Relaxed structures: SnSi5C6

In SnSi5C6, one Sn atom in 4 was replaced by Al or Bi. All runs used one cell of 48 atoms, in which the atoms and the lattice relaxed.

SnSi5C6 (Cm), relaxed in PBE (GPAW):
{"group": "Cm", "cell": {"a": 5.51, "b": 9.551, "c": 5.505, "beta": 109.42}, "sites": [["C", "2a", 0.1594, 0, 0.4657], ["C", "2a", 0.1998, 0.5, 0.0099], ["C", "4b", 0.1532, 0.1845, 0.0084], ["C", "4b", 0.1674, 0.3348, 0.5033], ["Si", "2a", 0.2949, 0.5, 0.373], ["Si", "4b", 0.29, 0.1707, 0.3733], ["Si", "4b", 0.2918, 0.3343, 0.8777], ["Sn", "2a", 0.2911, 0, 0.876]]}

Al substituting for Sn in SnSi5C6 (Cm), 1 in 4, relaxed in PBE (GPAW):
48
Lattice="4.5819 -4.7562 -5.1714 -4.5819 -4.7562 5.1714 -6.4048 4.7562 -5.1627" pbc="T T T"
C -0.913 -1.58 -7.754
C -3.678 0 -7.568
Si -4.569 -1.626 -7.096
Si -1.838 0 -7.09
Si -4.569 1.626 -7.096
C -1.792 -3.088 -5.175
C 1 -1.761 -5.224
C -4.488 -1.749 -5.208
C -1.991 0 -5.205
C -4.488 1.749 -5.208
Al -2.738 -4.756 -4.522
Sn 2.758 -4.756 -4.532
Si -5.455 -3.199 -4.522
Si -0.03 -3.192 -4.547
Si -2.734 -1.61 -4.533
Sn -5.495 0 -4.533
Si -2.734 1.61 -4.533
Si -5.455 3.199 -4.522
C 0.006 -6.328 -2.606
C -5.495 -3.177 -2.582
C 0.006 -3.184 -2.606
C -8.235 -1.57 -2.595
C -2.738 -1.571 -2.597
C -8.235 1.57 -2.595
C -2.738 1.571 -2.597
C -2.773 -4.756 -2.502
C -5.513 0 -2.407
Si -3.648 -6.36 -1.956
Si -0.957 -4.756 -1.971
Si -3.648 -3.152 -1.956
Si -6.412 -1.609 -1.892
Si -0.904 -1.625 -1.929
Si -9.146 0 -1.885
Si -3.674 0 -1.935
Si -6.412 1.609 -1.892
C -1.097 -4.756 -0.07
C -3.582 -2.996 -0.052
C -3.824 0 -0.053
C -0.812 -7.762 -0.038
C -0.812 -1.75 -0.038
C -6.374 -1.668 -0.004
C -9.221 0 0.003
Si -1.832 -6.338 0.631
Sn -4.564 -4.756 0.649
Si -1.832 -3.174 0.631
Si -4.612 -1.565 0.625
C -4.586 -4.756 2.782
Si -5.485 -3.131 3.243

Bi substituting for Sn in SnSi5C6 (Cm), 1 in 4, relaxed in PBE (GPAW):
48
Lattice="4.5928 -4.7878 -5.1921 -4.5928 -4.7878 5.1921 -6.4444 4.7878 -5.2049" pbc="T T T"
C -0.924 -1.579 -7.817
C -3.71 0 -7.622
Si -4.598 -1.633 -7.143
Si -1.871 0 -7.141
Si -4.598 1.633 -7.143
C -1.728 -2.969 -5.261
C -2.009 0 -5.254
C -4.514 -1.77 -5.246
C 1.006 -1.763 -5.238
C -4.514 1.77 -5.246
Bi -2.756 -4.788 -4.567
Sn 2.76 -4.788 -4.55
Si -5.539 -3.182 -4.564
Si -2.772 -1.564 -4.555
Sn -5.518 0 -4.561
Si -2.772 1.564 -4.555
Si -5.539 3.182 -4.564
Si 0.024 -3.198 -4.549
C 0.001 -6.372 -2.612
C -5.517 -3.209 -2.625
C 0.001 -3.204 -2.612
C -8.279 -1.584 -2.625
C -2.76 -1.581 -2.617
C -8.279 1.584 -2.625
C -2.76 1.581 -2.617
C -2.782 -4.788 -2.376
C -5.545 0 -2.423
Si -6.434 -1.64 -1.975
Si -9.225 0 -1.98
Si -6.434 1.64 -1.975
Si -3.685 -6.442 -1.934
Si -0.916 -4.788 -1.929
Si -3.685 -3.133 -1.934
Si -0.917 -1.634 -1.941
Si -3.703 0 -1.94
C -6.321 -1.819 -0.068
C -9.417 0 -0.082
C -3.849 0 -0.052
C -0.837 -7.808 -0.047
C -1.086 -4.788 -0.049
C -3.587 -3.025 -0.045
C -0.837 -1.768 -0.047
Si -1.834 -6.373 0.634
Sn -4.594 -4.788 0.638
Si -1.834 -3.202 0.634
Si -4.569 -1.59 0.644
C -4.622 -4.788 2.771
Si -5.51 -3.154 3.251
